Orthorhombic La3HfSc2Ga6 from first principles

La3HfSc2Ga6 was modelled from LaScGa2 (P4/mmm) by replacing 33.3% of the Sc by Hf in an ordered pattern.

The geometry is from r2SCAN (our DFT code, 500 eV cutoff) under symmetry constraints. Values from the hybrid HSE06 (our DFT code), PBEsol (our DFT code) and the machine-learned potential PET-MAD-S 1.6 follow a separate relaxation.

Computing times, on virtual CPUs of a shared AMD EPYC server
Method | k-points | One run
r2SCAN (our DFT code) | 7×5×7 | 1.8 min on 1 CPU
PBEsol (our DFT code) | 7×5×7 | 69 s on 1 CPU
revTPSS (VASP) | 7×5×7 | not given
HISS (our DFT code) | 7×5×7 | 70 s on 12 CPUs
HSE06 (our DFT code) | 7×5×7 | 63 s on 12 CPUs
PET-MAD-S 1.6 | n/a | under 1 s on 1 CPU
One run is the wall time to compute the 12-atom cell from scratch, at fixed geometry with those k-points, plus any analysis of its bands, orbitals and charges, which differs between methods.

HSE06 tends to make a metal's bands too wide and its moments too large, so a GGA is often nearer to measurement. The density of states is a broadened average over interpolated bands, and can be 20% or more from the value at the Fermi level itself.

data_La3HfSc2Ga6
_symmetry_space_group_name_H-M 'Cmmm'
_symmetry_Int_Tables_number 65
_cell_length_a 5.03
_cell_length_b 15.027
_cell_length_c 7.071
_cell_angle_alpha 90
_cell_angle_beta 90
_cell_angle_gamma 90
loop_
_atom_site_label
_atom_site_fract_x
_atom_site_fract_y
_atom_site_fract_z
Hf1 0 0 0.5
Sc1 0 0.3327 0.5
Ga1 0 0.5 0.2973
Ga2 0 0.1657 0.2953
La1 0 0 0
La2 0 0.332 0

At 0 K, r2SCAN finds it unstable, with imaginary vibration at the zone centre (down to 39i cm⁻¹).

Method | Formation energy (eV/atom) | Volume per atom (Å³) | Density of states within 0.4 eV of E_F (states/eV per atom)
r2SCAN | −0.591 | 22.27 | 0.60
HSE06 | −0.582 | 22.40 | 0.46
PBEsol | −0.561 | 21.47 | 0.64
PET-MAD-S 1.6 | −0.571 | 22.31 | n/a

It has no band gap in r2SCAN. It has none in HISS or HSE06 either. VdW-DF2 in the program VASP disagrees on the volume per atom, giving 24.26 Å³.